Relaxed structures: Au5CuSn6

One point defect at a time was put into Au5CuSn6: Sn vacancy (site 1 of 3); Au vacancy (site 3 of 3). The perfect cell has 36 atoms. Its lattice was held, and the atoms relaxed.

Au5CuSn6 (P-3m1), relaxed in r2SCAN:
{"group": "P-3m1", "cell": {"a": 4.326, "c": 16.434}, "sites": [["Au", "1a", 0, 0, 0], ["Au", "2c", 0, 0, 0.1714], ["Au", "2c", 0, 0, 0.343], ["Cu", "1b", 0, 0, 0.5], ["Sn", "2d", "1/3", "2/3", 0.0857], ["Sn", "2d", "1/3", "2/3", 0.4279], ["Sn", "2d", "1/3", "2/3", 0.7434]]}

Au5CuSn6 (P-3m1), relaxed in r2SCAN+rVV10:
{"group": "P-3m1", "cell": {"a": 4.301, "c": 16.357}, "sites": [["Au", "1a", 0, 0, 0], ["Au", "2c", 0, 0, 0.1713], ["Au", "2c", 0, 0, 0.3429], ["Cu", "1b", 0, 0, 0.5], ["Sn", "2d", "1/3", "2/3", 0.0856], ["Sn", "2d", "1/3", "2/3", 0.4277], ["Sn", "2d", "1/3", "2/3", 0.7435]]}

A neutral Sn vacancy (site 1 of 3) in Au5CuSn6 (P-3m1), 36-atom cell, relaxed in r2SCAN:
{"group": "P31m", "cell": {"a": 7.493, "c": 16.434}, "sites": [["Au", "3c", 0, 0.3306, 0.3426], ["Au", "3c", 0, 0.3326, 0.8303], ["Au", "3c", 0, 0.3338, 0.9985], ["Au", "3c", 0, 0.3406, 0.658], ["Au", "3c", 0, 0.3423, 0.1702], ["Cu", "3c", 0, 0.331, 0.5004], ["Sn", "1a", 0, 0, 0.2508], ["Sn", "1a", 0, 0, 0.5765], ["Sn", "2b", "1/3", "2/3", 0.2562], ["Sn", "2b", "1/3", "2/3", 0.5728], ["Sn", "2b", "1/3", "2/3", 0.9145], ["Sn", "3c", 0, 0.6662, 0.4279], ["Sn", "3c", 0, 0.6738, 0.7457], ["Sn", "3c", 0, 0.6746, 0.0834]]}

A neutral Sn vacancy (site 1 of 3) in Au5CuSn6 (P-3m1), 36-atom cell, relaxed in PBEsol:
{"group": "P31m", "cell": {"a": 7.453, "c": 16.299}, "sites": [["Au", "3c", 0, 0.3306, 0.3422], ["Au", "3c", 0, 0.332, 0.8305], ["Au", "3c", 0, 0.3331, 0.9985], ["Au", "3c", 0, 0.3401, 0.6585], ["Au", "3c", 0, 0.3414, 0.17], ["Cu", "3c", 0, 0.3309, 0.5005], ["Sn", "1a", 0, 0, 0.2513], ["Sn", "1a", 0, 0, 0.5767], ["Sn", "2b", "1/3", "2/3", 0.2561], ["Sn", "2b", "1/3", "2/3", 0.5732], ["Sn", "2b", "1/3", "2/3", 0.9144], ["Sn", "3c", 0, 0.666, 0.4276], ["Sn", "3c", 0, 0.6728, 0.7459], ["Sn", "3c", 0, 0.6736, 0.0831]]}

A neutral Sn vacancy (site 1 of 3) in Au5CuSn6 (P-3m1), 36-atom cell, relaxed in r2SCAN+rVV10:
{"group": "P31m", "cell": {"a": 7.449, "c": 16.357}, "sites": [["Au", "3c", 0, 0.3303, 0.8305], ["Au", "3c", 0, 0.3304, 0.3424], ["Au", "3c", 0, 0.3313, 0.9983], ["Au", "3c", 0, 0.3406, 0.6583], ["Au", "3c", 0, 0.3421, 0.1701], ["Cu", "3c", 0, 0.3308, 0.5004], ["Sn", "1a", 0, 0, 0.2506], ["Sn", "1a", 0, 0, 0.5768], ["Sn", "2b", "1/3", "2/3", 0.2563], ["Sn", "2b", "1/3", "2/3", 0.5726], ["Sn", "2b", "1/3", "2/3", 0.9145], ["Sn", "3c", 0, 0.6661, 0.4279], ["Sn", "3c", 0, 0.6728, 0.746], ["Sn", "3c", 0, 0.6736, 0.0832]]}

A neutral Au vacancy (site 3 of 3) in Au5CuSn6 (P-3m1), 36-atom cell, relaxed in r2SCAN:
{"group": "P-31m", "cell": {"a": 7.493, "c": 16.434}, "sites": [["Au", "2c", "1/3", "2/3", 0], ["Au", "2e", 0, 0, 0.1622], ["Au", "2e", 0, 0, 0.3405], ["Au", "4h", "1/3", "2/3", 0.1702], ["Au", "4h", "1/3", "2/3", 0.3421], ["Cu", "1b", 0, 0, 0.5], ["Cu", "2d", "1/3", "2/3", 0.5], ["Sn", "6k", 0, 0.3221, 0.082], ["Sn", "6k", 0, 0.3312, 0.7463], ["Sn", "6k", 0, 0.3325, 0.4271]]}

A neutral Au vacancy (site 3 of 3) in Au5CuSn6 (P-3m1), 36-atom cell, relaxed in PBEsol:
{"group": "P-31m", "cell": {"a": 7.453, "c": 16.299}, "sites": [["Au", "2c", "1/3", "2/3", 0], ["Au", "2e", 0, 0, 0.1631], ["Au", "2e", 0, 0, 0.3405], ["Au", "4h", "1/3", "2/3", 0.1697], ["Au", "4h", "1/3", "2/3", 0.3416], ["Cu", "1b", 0, 0, 0.5], ["Cu", "2d", "1/3", "2/3", 0.5], ["Sn", "6k", 0, 0.3206, 0.0812], ["Sn", "6k", 0, 0.3314, 0.7464], ["Sn", "6k", 0, 0.3328, 0.4268]]}

A neutral Au vacancy (site 3 of 3) in Au5CuSn6 (P-3m1), 36-atom cell, relaxed in r2SCAN+rVV10:
{"group": "P-31m", "cell": {"a": 7.449, "c": 16.357}, "sites": [["Au", "2c", "1/3", "2/3", 0], ["Au", "2e", 0, 0, 0.1628], ["Au", "2e", 0, 0, 0.3405], ["Au", "4h", "1/3", "2/3", 0.1699], ["Au", "4h", "1/3", "2/3", 0.3418], ["Cu", "1b", 0, 0, 0.5], ["Cu", "2d", "1/3", "2/3", 0.5], ["Sn", "6k", 0, 0.3205, 0.0812], ["Sn", "6k", 0, 0.3315, 0.7464], ["Sn", "6k", 0, 0.3326, 0.4271]]}
